Relaxed structures: Cs2CdCl4

In Cs2CdCl4, every Cs atom was replaced by K or Tl. Each began in the structure of Cs2CdCl4, and the atoms and the lattice relaxed within its symmetry.

Cs2CdCl4 (I4/mmm), relaxed in r2SCAN (VASP):
{"group": "I4/mmm", "cell": {"a": 5.288, "c": 16.999}, "sites": [["Cd", "2a", 0, 0, 0], ["Cl", "4c", 0, 0.5, 0], ["Cl", "4e", 0, 0, 0.1535], ["Cs", "4e", 0, 0, 0.3583]]}

Cs2CdCl4 (I4/mmm), relaxed in PBEsol (VASP):
{"group": "I4/mmm", "cell": {"a": 5.243, "c": 16.709}, "sites": [["Cd", "2a", 0, 0, 0], ["Cl", "4c", 0, 0.5, 0], ["Cl", "4e", 0, 0, 0.1544], ["Cs", "4e", 0, 0, 0.3592]]}

Cs2CdCl4 (I4/mmm), relaxed in vdW-DF2 (SIESTA):
{"group": "I4/mmm", "cell": {"a": 5.428, "c": 17.304}, "sites": [["Cd", "2a", 0, 0, 0], ["Cl", "4c", 0, 0.5, 0], ["Cl", "4e", 0, 0, 0.1568], ["Cs", "4e", 0, 0, 0.3577]]}

K2CdCl4 (I4/mmm), unstable to distortion according to a learned potential, relaxed in PBEsol (VASP):
{"group": "I4/mmm", "cell": {"a": 5.174, "c": 15.43}, "sites": [["Cd", "2a", 0, 0, 0], ["Cl", "4c", 0, 0.5, 0], ["Cl", "4e", 0, 0, 0.166], ["K", "4e", 0, 0, 0.3625]]}

K2CdCl4 (I4/mmm), unstable to distortion according to a learned potential, relaxed in vdW-DF2 (SIESTA):
{"group": "I4/mmm", "cell": {"a": 5.35, "c": 15.851}, "sites": [["Cd", "2a", 0, 0, 0], ["Cl", "4c", 0, 0.5, 0], ["Cl", "4e", 0, 0, 0.1688], ["K", "4e", 0, 0, 0.3627]]}

Tl2CdCl4 (I4/mmm), unstable to distortion according to a learned potential, relaxed in PBEsol (VASP):
{"group": "I4/mmm", "cell": {"a": 5.161, "c": 15.412}, "sites": [["Cd", "2a", 0, 0, 0], ["Cl", "4c", 0, 0.5, 0], ["Cl", "4e", 0, 0, 0.1664], ["Tl", "4e", 0, 0, 0.3614]]}

Tl2CdCl4 (I4/mmm), unstable to distortion according to a learned potential, relaxed in vdW-DF2 (SIESTA):
{"group": "I4/mmm", "cell": {"a": 5.374, "c": 16.409}, "sites": [["Cd", "2a", 0, 0, 0], ["Cl", "4c", 0, 0.5, 0], ["Cl", "4e", 0, 0, 0.1643], ["Tl", "4e", 0, 0, 0.3584]]}

Tl2CdCl4 (I4/mmm), held on the lattice of Cs2CdCl4, relaxed in r2SCAN (VASP):
{"group": "I4/mmm", "cell": {"a": 5.287, "c": 16.998}, "sites": [["Cd", "2a", 0, 0, 0], ["Cl", "4c", 0, 0.5, 0], ["Cl", "4e", 0, 0, 0.1535], ["Tl", "4e", 0, 0, 0.3658]]}

Tl2CdCl4 (I4/mmm), held on the lattice of Cs2CdCl4, relaxed in PBEsol (VASP):
{"group": "I4/mmm", "cell": {"a": 5.243, "c": 16.709}, "sites": [["Cd", "2a", 0, 0, 0], ["Cl", "4c", 0, 0.5, 0], ["Cl", "4e", 0, 0, 0.1541], ["Tl", "4e", 0, 0, 0.3678]]}

Tl2CdCl4 (I4/mmm), held on the lattice of Cs2CdCl4, relaxed in vdW-DF2 (SIESTA):
{"group": "I4/mmm", "cell": {"a": 5.428, "c": 17.306}, "sites": [["Cd", "2a", 0, 0, 0], ["Cl", "4c", 0, 0.5, 0], ["Cl", "4e", 0, 0, 0.159], ["Tl", "4e", 0, 0, 0.3579]]}
